Relaxed structures: CdHgSSe

Films of CdHgSSe with (100) faces were cut to different thicknesses. Each has the bulk's composition, and bare surfaces. Indices refer to the conventional cell of the ordered crystal (Pmn21). The in-plane lattice was held at the bulk's, and all atoms relaxed.

CdHgSSe (Pmn21), relaxed in PBEsol (our DFT code):
{"group": "Pmn2_1", "cell": {"a": 4.228, "b": 7.313, "c": 6.907}, "sites": [["Cd", "2a", 0, 0.4072, 0.5091], ["Hg", "2a", 0, 0.0752, 0.9889], ["S", "2a", 0, 0.0789, 0.6199], ["Se", "2a", 0, 0.4137, 0.1281]]}

CdHgSSe (Pmn21), relaxed in r2SCAN (our DFT code):
{"group": "Pmn2_1", "cell": {"a": 4.27, "b": 7.371, "c": 6.966}, "sites": [["Cd", "2a", 0, 0.4075, 0.509], ["Hg", "2a", 0, 0.076, 0.989], ["S", "2a", 0, 0.079, 0.6198], ["Se", "2a", 0, 0.4144, 0.1282]]}

CdHgSSe (Pmn21), relaxed in LDA (CP2K):
{"group": "Pmn2_1", "cell": {"a": 4.194, "b": 7.253, "c": 6.872}, "sites": [["Cd", "2a", 0, 0.408, 0.5086], ["Hg", "2a", 0, 0.0749, 0.9883], ["S", "2a", 0, 0.0783, 0.6205], ["Se", "2a", 0, 0.4128, 0.1286]]}

The (100) surface of CdHgSSe (Pmn21), 4.2 Å film, relaxed in HSE06 (our DFT code):
8
Lattice="7.3834 0 0 0 6.962 0 0 0 15.1141" pbc="T T F"
Se 4.336 4.449 6.225
S 6.706 1.003 6.413
Hg 6.479 3.356 7.209
Cd 4.643 6.828 7.194
Cd 2.741 3.347 7.92
Hg 0.904 6.837 7.905
S 0.678 4.484 8.701
Se 3.048 0.968 8.889

The (100) surface of CdHgSSe (Pmn21), 4.2 Å film, relaxed in PBEsol (our DFT code):
8
Lattice="7.3133 0 0 0 6.9074 0 0 0 15.1141" pbc="T T F"
Se 4.322 4.42 6.221
S 6.616 0.997 6.389
Hg 6.447 3.32 7.24
Cd 4.579 6.776 7.22
Cd 2.734 3.322 7.894
Hg 0.867 6.774 7.874
S 0.697 4.451 8.725
Se 2.991 0.967 8.893

The (100) surface of CdHgSSe (Pmn21), 4.2 Å film, relaxed in r2SCAN (our DFT code):
8
Lattice="7.3712 0 0 0 6.9667 0 0 0 15.1141" pbc="T T F"
Se 4.336 4.452 6.221
S 6.683 1.009 6.382
Hg 6.486 3.355 7.234
Cd 4.63 6.83 7.202
Cd 2.742 3.347 7.912
Hg 0.885 6.839 7.88
S 0.688 4.493 8.732
Se 3.035 0.969 8.893

The (100) surface of CdHgSSe (Pmn21), 4.2 Å film, relaxed in LDA (CP2K):
8
Lattice="7.2538 0 0 0 6.8719 0 0 0 15.1141" pbc="T T F"
Se 4.307 4.4 6.223
S 6.554 1 6.374
Cd 4.53 6.742 7.228
Hg 6.414 3.293 7.257
Cd 2.724 3.306 7.886
Hg 0.84 6.729 7.858
S 0.7 4.435 8.74
Se 2.947 0.964 8.891

The (100) surface of CdHgSSe (Pmn21), 6.3 Å film, relaxed in HSE06 (our DFT code):
12
Lattice="7.3834 0 0 0 6.962 0 0 0 17.2282" pbc="T T F"
Se 4.152 4.408 6.297
S 6.985 0.916 6.417
Cd 4.796 6.828 6.847
Hg 6.344 3.235 6.882
Hg 0.61 0.064 8.614
Se 3.174 0.985 8.614
Cd 3 3.714 8.614
S 0.53 4.411 8.614
Hg 6.344 3.235 10.347
Cd 4.796 6.828 10.382
S 6.985 0.916 10.811
Se 4.152 4.408 10.931

The (100) surface of CdHgSSe (Pmn21), 6.3 Å film, relaxed in PBEsol (our DFT code):
12
Lattice="7.3133 0 0 0 6.9074 0 0 0 17.2282" pbc="T T F"
Se 4.102 4.384 6.308
S 6.933 0.905 6.416
Hg 6.272 3.203 6.926
Cd 4.767 6.774 6.907
Hg 0.569 0.049 8.614
Se 3.121 0.99 8.614
Cd 2.998 3.693 8.614
S 0.541 4.371 8.614
Hg 6.272 3.203 10.302
Cd 4.767 6.774 10.321
S 6.933 0.905 10.812
Se 4.102 4.384 10.921

The (100) surface of CdHgSSe (Pmn21), 6.3 Å film, relaxed in r2SCAN (our DFT code):
12
Lattice="7.3712 0 0 0 6.9667 0 0 0 17.2282" pbc="T T F"
Se 4.124 4.428 6.297
S 7.003 0.916 6.401
Hg 6.296 3.217 6.887
Cd 4.821 6.829 6.874
Hg 0.612 0.056 8.614
Se 3.185 1.002 8.614
Cd 2.984 3.728 8.614
S 0.517 4.411 8.614
Hg 6.296 3.217 10.341
Cd 4.821 6.829 10.355
S 7.003 0.916 10.827
Se 4.124 4.428 10.932

The (100) surface of CdHgSSe (Pmn21), 6.3 Å film, relaxed in LDA (CP2K):
12
Lattice="7.2538 0 0 0 6.8719 0 0 0 17.2282" pbc="T T F"
Se 4.076 4.355 6.316
S 6.87 0.901 6.422
Cd 4.709 6.741 6.928
Hg 6.247 3.196 6.963
Hg 0.525 0.046 8.614
Se 3.058 0.982 8.614
Cd 3.012 3.657 8.614
S 0.561 4.359 8.614
Hg 6.247 3.196 10.265
Cd 4.709 6.741 10.3
S 6.87 0.901 10.806
Se 4.076 4.355 10.912

The (100) surface of CdHgSSe (Pmn21), 8.5 Å film, relaxed in HSE06 (our DFT code):
16
Lattice="7.3834 0 0 0 6.962 0 0 0 19.3424" pbc="T T F"
Se 4.213 4.383 6.207
S 6.847 0.93 6.407
Hg 6.382 3.276 7.043
Cd 4.715 6.784 6.973
Cd 2.99 3.624 8.405
Hg 0.613 6.942 8.413
Se 3.098 0.949 8.691
S 0.569 4.386 8.678
S 6.814 0.905 10.665
Se 4.285 4.43 10.651
Cd 4.393 0.143 10.938
Hg 6.77 3.461 10.929
Hg 1.001 6.757 12.299
Cd 2.668 3.303 12.37
S 0.536 4.411 12.936
Se 3.17 0.902 13.135

The (100) surface of CdHgSSe (Pmn21), 8.5 Å film, relaxed in PBEsol (our DFT code):
16
Lattice="7.3133 0 0 0 6.9074 0 0 0 19.3424" pbc="T T F"
Se 4.153 4.364 6.222
S 6.793 0.908 6.431
Cd 4.683 6.724 7.048
Hg 6.289 3.229 7.068
Cd 2.979 3.607 8.423
Hg 0.563 6.896 8.482
Se 3.051 0.955 8.711
S 0.567 4.347 8.667
Se 4.262 4.409 10.632
S 6.746 0.893 10.676
Cd 4.334 0.153 10.919
Hg 6.75 3.442 10.86
Cd 2.63 3.27 12.294
Hg 1.025 6.682 12.274
S 0.52 4.361 12.911
Se 3.16 0.91 13.12

The (100) surface of CdHgSSe (Pmn21), 8.5 Å film, relaxed in r2SCAN (our DFT code):
16
Lattice="7.3712 0 0 0 6.9667 0 0 0 19.3424" pbc="T T F"
Se 4.255 4.391 6.222
S 6.834 0.965 6.36
Cd 4.736 6.793 7.009
Hg 6.42 3.296 7.139
Hg 0.648 6.872 8.268
Cd 3.018 3.629 8.401
Se 3.085 0.959 8.684
S 0.611 4.39 8.767
S 6.761 0.907 10.576
Se 4.286 4.442 10.658
Cd 4.353 0.146 10.941
Hg 6.723 3.388 11.074
Hg 0.951 6.779 12.203
Cd 2.635 3.31 12.333
S 0.537 4.448 12.983
Se 3.116 0.907 13.12

The (100) surface of CdHgSSe (Pmn21), 8.5 Å film, relaxed in LDA (CP2K):
16
Lattice="7.2538 0 0 0 6.8719 0 0 0 19.3424" pbc="T T F"
Se 4.138 4.337 6.242
S 6.746 0.912 6.432
Hg 6.264 3.213 7.112
Cd 4.647 6.692 7.065
Cd 2.987 3.579 8.436
Hg 0.539 6.854 8.479
Se 3.01 0.949 8.709
S 0.582 4.332 8.696
S 6.672 0.896 10.646
Se 4.244 4.385 10.634
Cd 4.267 0.143 10.907
Hg 6.715 3.418 10.864
Hg 0.99 6.649 12.23
Cd 2.607 3.256 12.277
S 0.508 4.348 12.911
Se 3.116 0.901 13.1

The (100) surface of CdHgSSe (Pmn21), 10.6 Å film, relaxed in HSE06 (our DFT code):
20
Lattice="7.3834 0 0 0 6.962 0 0 0 21.4565" pbc="T T F"
Se 4.188 4.357 6.233
S 6.928 0.882 6.426
Cd 4.767 6.762 6.894
Hg 6.353 3.209 6.962
Cd 3.02 3.635 8.498
Hg 0.583 0.012 8.565
Se 3.107 0.947 8.563
S 0.576 4.379 8.598
Cd 4.395 0.13 10.728
S 6.838 0.897 10.728
Hg 6.829 3.488 10.728
Se 4.296 4.415 10.728
Hg 0.583 0.012 12.891
Se 3.107 0.947 12.894
S 0.576 4.379 12.858
Cd 3.02 3.635 12.959
Hg 6.353 3.209 14.495
Cd 4.767 6.762 14.563
S 6.928 0.882 15.03
Se 4.188 4.357 15.224

The (100) surface of CdHgSSe (Pmn21), 10.6 Å film, relaxed in PBEsol (our DFT code):
20
Lattice="7.3133 0 0 0 6.9074 0 0 0 21.4565" pbc="T T F"
Se 4.139 4.336 6.27
S 6.875 0.873 6.448
Hg 6.278 3.174 7.023
Cd 4.744 6.706 6.982
Cd 3.008 3.614 8.524
Se 3.062 0.952 8.588
S 0.581 4.339 8.621
Hg 0.557 6.901 8.587
Cd 4.346 0.143 10.728
S 6.77 0.887 10.728
Hg 6.766 3.45 10.728
Se 4.26 4.395 10.728
S 0.581 4.339 12.836
Se 3.062 0.952 12.868
Cd 3.008 3.614 12.932
Hg 0.557 6.901 12.869
Hg 6.278 3.174 14.434
Cd 4.744 6.706 14.474
S 6.875 0.873 15.009
Se 4.139 4.336 15.187

The (100) surface of CdHgSSe (Pmn21), 10.6 Å film, relaxed in r2SCAN (our DFT code):
20
Lattice="7.3712 0 0 0 6.9667 0 0 0 21.4565" pbc="T T F"
Se 4.157 4.378 6.236
S 6.948 0.873 6.412
Cd 4.796 6.759 6.934
Hg 6.295 3.177 6.954
Cd 3.011 3.65 8.51
Hg 0.586 0 8.579
Se 3.112 0.964 8.561
S 0.565 4.376 8.583
Cd 4.384 0.143 10.728
S 6.828 0.903 10.728
Hg 6.83 3.501 10.728
Se 4.286 4.434 10.728
Hg 0.586 0 12.878
Se 3.112 0.964 12.896
Cd 3.011 3.65 12.946
S 0.565 4.376 12.873
Hg 6.295 3.177 14.502
Cd 4.796 6.759 14.523
S 6.948 0.873 15.045
Se 4.157 4.378 15.221

The (100) surface of CdHgSSe (Pmn21), 10.6 Å film, relaxed in LDA (CP2K):
20
Lattice="7.2538 0 0 0 6.8719 0 0 0 21.4565" pbc="T T F"
Se 4.118 4.307 6.293
S 6.817 0.875 6.464
Cd 4.694 6.672 7.013
Hg 6.255 3.167 7.078
Cd 3.012 3.58 8.536
Se 3.011 0.944 8.602
Hg 0.52 6.863 8.597
S 0.593 4.326 8.65
Cd 4.287 0.142 10.728
S 6.705 0.888 10.728
Hg 6.709 3.428 10.728
Se 4.232 4.377 10.728
S 0.593 4.326 12.806
Se 3.011 0.944 12.854
Cd 3.012 3.58 12.921
Hg 0.52 6.863 12.86
Hg 6.255 3.167 14.378
Cd 4.694 6.672 14.444
S 6.817 0.875 14.992
Se 4.118 4.307 15.164
